Relaxed structures: Ta2O5

Films of Ta2O5 with (010) faces were cut to different thicknesses. Each has the bulk's composition, and bare surfaces. The in-plane lattice was held at the bulk's, and all atoms relaxed.

The (010) surface of Ta2O5 (Cmmm), 6.5 Å film, relaxed in LDA (VASP):
7
Lattice="3.8216 0 0 0 3.8485 0 0 0 17.8026" pbc="T T F"
O 0.955 0 6.644
O 2.866 1.924 6.69
Ta 2.866 0 7.031
O 2.866 0 8.901
Ta 2.866 0 10.772
O 2.866 1.924 11.112
O 0.955 0 11.159

The (010) surface of Ta2O5 (Cmmm), 19.4 Å film, relaxed in LDA (VASP):
21
Lattice="3.8216 0 0 0 3.8485 0 0 0 30.7523" pbc="T T F"
O 0.955 0 6.666
O 2.866 1.924 6.664
Ta 2.866 0 7.027
O 2.866 0 8.899
Ta 2.866 0 10.792
O 2.866 1.924 10.835
O 0.955 0 11.307
O 2.866 0 12.968
O 0.955 1.924 13.431
Ta 0.955 0 13.48
O 0.955 0 15.376
Ta 0.955 0 17.273
O 0.955 1.924 17.321
O 2.866 0 17.784
O 0.955 0 19.445
O 2.866 1.924 19.917
Ta 2.866 0 19.96
O 2.866 0 21.854
Ta 2.866 0 23.725
O 0.955 0 24.087
O 2.866 1.924 24.089
